Relaxed structures: SrSnO3

In SrSnO3, every Sr atom was replaced by Ca, Ba or Pb. Each began in the structure of SrSnO3, and the atoms and the lattice relaxed within its symmetry.

CaSnO3 (Pm-3m), unstable to distortion according to a learned potential, relaxed in r2SCAN (VASP):
{"group": "Pm-3m", "cell": {"a": 4.023}, "sites": [["Ca", "1b", 0.5, 0.5, 0.5], ["O", "3d", 0, 0, 0.5], ["Sn", "1a", 0, 0, 0]]}

CaSnO3 (Pm-3m), held on the lattice of SrSnO3, relaxed in r2SCAN (VASP):
{"group": "Pm-3m", "cell": {"a": 4.067}, "sites": [["Ca", "1b", 0.5, 0.5, 0.5], ["O", "3d", 0, 0, 0.5], ["Sn", "1a", 0, 0, 0]]}

CaSnO3 (Pm-3m), held on the lattice of SrSnO3, relaxed in PBEsol (VASP):
{"group": "Pm-3m", "cell": {"a": 4.064}, "sites": [["Ca", "1b", 0.5, 0.5, 0.5], ["O", "3d", 0, 0, 0.5], ["Sn", "1a", 0, 0, 0]]}
